Relaxed structures: HfNbO4

Films of HfNbO4 with (100) faces were cut to different thicknesses. Each has the bulk's composition, and bare surfaces. The in-plane lattice was held at the bulk's, and all atoms relaxed.

HfNbO4 (I-4m2), relaxed in PBEsol (Quantum ESPRESSO):
{"group": "I-4m2", "cell": {"a": 3.965, "c": 10.202}, "sites": [["Hf", "2d", 0, 0.5, 0.75], ["Nb", "2a", 0, 0, 0], ["O", "4e", 0, 0, 0.2027], ["O", "4f", 0, 0.5, 0.5423]]}

The (100) surface of HfNbO4 (I-4m2), 4.0 Å film, relaxed in PBEsol (Quantum ESPRESSO):
12
Lattice="3.9657 0 0 0 10.1999 0 0 0 14.9868" pbc="T T F"
O 0 9.556 6.315
O 1.983 3.284 6.405
O 1.983 7.181 6.439
O 0 5.469 6.649
Hf 0 7.601 6.839
Nb 1.983 5.159 6.961
Nb 0 0.059 8.026
Hf 1.983 2.501 8.148
O 1.983 0.369 8.338
O 0 2.081 8.548
O 0 8.384 8.582
O 1.983 4.456 8.672

The (100) surface of HfNbO4 (I-4m2), 6.0 Å film, relaxed in PBEsol (Quantum ESPRESSO):
18
Lattice="3.9657 0 0 0 10.1999 0 0 0 16.9737" pbc="T T F"
O 0 5.447 5.997
O 1.983 7.27 6.077
O 1.983 3.297 6.541
Nb 1.983 5.171 6.533
Hf 0 7.456 6.625
O 0 9.46 6.956
Nb 0 0.279 8.487
O 1.983 0.699 8.487
O 0 2.293 8.487
Hf 1.983 2.796 8.487
O 1.983 5.019 8.487
O 0 7.06 8.487
O 0 9.46 10.017
Hf 0 7.456 10.349
O 1.983 3.297 10.433
Nb 1.983 5.171 10.44
O 1.983 7.27 10.896
O 0 5.447 10.976

The (100) surface of HfNbO4 (I-4m2), 7.9 Å film, relaxed in PBEsol (Quantum ESPRESSO):
24
Lattice="3.9657 0 0 0 10.1999 0 0 0 18.9605" pbc="T T F"
O 1.983 7.177 6.13
O 0 9.566 6.465
O 1.983 3.31 6.564
O 0 5.448 6.565
Hf 0 7.562 6.651
Nb 1.983 5.199 6.858
Nb 0 0.039 8.196
O 1.983 0.419 8.385
O 0 2.059 8.427
Hf 1.983 2.56 8.375
O 0 8.04 8.515
O 1.983 4.72 8.693
O 0 9.82 10.268
O 1.983 2.94 10.445
O 1.983 7.159 10.533
O 0 5.519 10.575
Hf 0 7.66 10.585
Nb 1.983 5.139 10.765
Nb 0 0.099 12.102
Hf 1.983 2.462 12.31
O 1.983 0.348 12.395
O 0 8.41 12.396
O 1.983 4.466 12.495
O 0 2.077 12.831
